Relaxed structures: MoWSe4

One point defect at a time was put into MoWSe4: Se vacancy (site 2 of 4); W-on-Mo antisite. The perfect cell has 36 atoms. Its lattice was held, and the atoms relaxed.

MoWSe4 (P-3m1), relaxed in r2SCAN+D3(BJ) (VASP):
{"group": "P-3m1", "cell": {"a": 3.301, "c": 26.077}, "sites": [["Mo", "2d", "1/3", "2/3", 0.3753], ["Se", "2d", "1/3", "2/3", 0.0614], ["Se", "2d", "1/3", "2/3", 0.1891], ["Se", "2d", "1/3", "2/3", 0.5611], ["Se", "2d", "1/3", "2/3", 0.6883], ["W", "2d", "1/3", "2/3", 0.8747]]}

A neutral Se vacancy (site 2 of 4) in MoWSe4 (P-3m1), 36-atom cell, relaxed in r2SCAN+D3(BJ) (VASP):
{"group": "P31m", "cell": {"a": 5.717, "c": 26.077}, "sites": [["Mo", "1a", 0, 0, 0.3753], ["Mo", "2b", "1/3", "2/3", 0.3753], ["Mo", "3c", 0, 0.3333, 0.6251], ["Se", "1a", 0, 0, 0.1899], ["Se", "1a", 0, 0, 0.5615], ["Se", "1a", 0, 0, 0.6887], ["Se", "2b", "1/3", "2/3", 0.0609], ["Se", "2b", "1/3", "2/3", 0.1867], ["Se", "2b", "1/3", "2/3", 0.5615], ["Se", "2b", "1/3", "2/3", 0.6887], ["Se", "3c", 0, 0.3327, 0.9393], ["Se", "3c", 0, 0.3333, 0.4389], ["Se", "3c", 0, 0.3335, 0.3117], ["Se", "3c", 0, 0.3335, 0.8116], ["W", "1a", 0, 0, 0.8753], ["W", "2b", "1/3", "2/3", 0.8755], ["W", "3c", 0, 0.3177, 0.1242]]}

A neutral Se vacancy (site 2 of 4) in MoWSe4 (P-3m1), 36-atom cell, relaxed in PBE+D3(BJ) (VASP):
{"group": "P31m", "cell": {"a": 5.68, "c": 25.515}, "sites": [["Mo", "1a", 0, 0, 0.3754], ["Mo", "2b", "1/3", "2/3", 0.3754], ["Mo", "3c", 0, 0.3333, 0.6249], ["Se", "1a", 0, 0, 0.1926], ["Se", "1a", 0, 0, 0.5592], ["Se", "1a", 0, 0, 0.6905], ["Se", "2b", "1/3", "2/3", 0.059], ["Se", "2b", "1/3", "2/3", 0.1891], ["Se", "2b", "1/3", "2/3", 0.5592], ["Se", "2b", "1/3", "2/3", 0.6905], ["Se", "3c", 0, 0.3326, 0.9413], ["Se", "3c", 0, 0.3333, 0.4411], ["Se", "3c", 0, 0.3335, 0.3098], ["Se", "3c", 0, 0.3335, 0.809], ["W", "1a", 0, 0, 0.875], ["W", "2b", "1/3", "2/3", 0.8752], ["W", "3c", 0, 0.3182, 0.1245]]}

A neutral W-on-Mo antisite in MoWSe4 (P-3m1), 36-atom cell, relaxed in r2SCAN+D3(BJ) (VASP):
{"group": "P31m", "cell": {"a": 5.717, "c": 26.077}, "sites": [["Mo", "2b", "1/3", "2/3", 0.6248], ["Mo", "3c", 0, 0.6667, 0.3752], ["Se", "1a", 0, 0, 0.3116], ["Se", "1a", 0, 0, 0.4387], ["Se", "1a", 0, 0, 0.811], ["Se", "1a", 0, 0, 0.9387], ["Se", "2b", "1/3", "2/3", 0.3116], ["Se", "2b", "1/3", "2/3", 0.4387], ["Se", "2b", "1/3", "2/3", 0.811], ["Se", "2b", "1/3", "2/3", 0.9387], ["Se", "3c", 0, "2/3", 0.0614], ["Se", "3c", 0, 0.6667, 0.1891], ["Se", "3c", 0, 0.667, 0.5611], ["Se", "3c", 0, 0.667, 0.6884], ["W", "1a", 0, 0, 0.1252], ["W", "1a", 0, 0, 0.6248], ["W", "2b", "1/3", "2/3", 0.1252], ["W", "3c", 0, 0.6667, 0.8748]]}

A neutral W-on-Mo antisite in MoWSe4 (P-3m1), 36-atom cell, relaxed in PBE+D3(BJ) (VASP):
{"group": "P31m", "cell": {"a": 5.68, "c": 25.515}, "sites": [["Mo", "2b", "1/3", "2/3", 0.6247], ["Mo", "3c", 0, 0.6667, 0.3752], ["Se", "1a", 0, 0, 0.3096], ["Se", "1a", 0, 0, 0.4409], ["Se", "1a", 0, 0, 0.8087], ["Se", "1a", 0, 0, 0.9409], ["Se", "2b", "1/3", "2/3", 0.3096], ["Se", "2b", "1/3", "2/3", 0.4409], ["Se", "2b", "1/3", "2/3", 0.8087], ["Se", "2b", "1/3", "2/3", 0.9409], ["Se", "3c", 0, 0.6665, 0.6905], ["Se", "3c", 0, 0.6665, 0.5589], ["Se", "3c", 0, "2/3", 0.0592], ["Se", "3c", 0, 0.6667, 0.1914], ["W", "1a", 0, 0, 0.1253], ["W", "1a", 0, 0, 0.6247], ["W", "2b", "1/3", "2/3", 0.1253], ["W", "3c", 0, 0.6667, 0.8748]]}
